Computed properties of InGaSe2 (P4/nbm)

This crystal was derived from InTe (I4/mcm) by replacing Te by Se, then replacing 50% of the In by Ga in an ordered pattern.

PBEsol: plane-wave DFT, gave the structure
PET-OMat-S: machine-learned potential, relaxed for itself

Computing times, on virtual CPUs of a shared Intel Xeon (Granite Rapids) server
Method | k-points | One run
PBEsol | 4×3×3 | 82 s on 1 CPU
r2SCAN+SOC | 4×3×3 | 5.4 min on 4 CPUs
PET-OMat-S | n/a | under 1 s on 1 CPU
One run is the wall time to compute the 16-atom cell from scratch, at fixed geometry with those k-points, plus any analysis of its bands, orbitals and charges, which differs between methods.

A machine-learned potential finds that this structure, once disturbed, distorts and gains at least 21 meV per atom.

The crystal is tetragonal (P4/nbm). Its primitive cell in extended XYZ format, in Å:
16
Lattice="0 0 6.47 -7.7806 0 0 0 -7.7806 0" pbc="T T T"
Ga 0 0 4.853
Ga -3.89 -3.89 4.853
Ga -3.89 0 1.618
Ga 0 -3.89 1.618
In -3.89 -3.89 1.618
In 0 0 1.618
In 0 -3.89 4.853
In -3.89 0 4.853
Se -6.41 -2.52 0.101
Se -2.52 -6.41 3.134
Se -5.261 -6.41 0.101
Se -1.37 -2.52 3.134
Se -6.41 -5.261 3.134
Se -2.52 -1.37 0.101
Se -5.261 -1.37 3.134
Se -1.37 -5.261 0.101

At 0 K, PBEsol finds it unstable, with imaginary vibration at the zone centre (down to 54i cm⁻¹).

Formation energy (eV/atom): PBEsol gives −0.394, PET-OMat-S gives −0.432
Volume per atom (Å³): PBEsol gives 24.48, PET-OMat-S gives 26.81

It has no band gap in PBEsol. The hybrid HSE06 in a DFT program has no result, as its electronic state failed the program's own checks.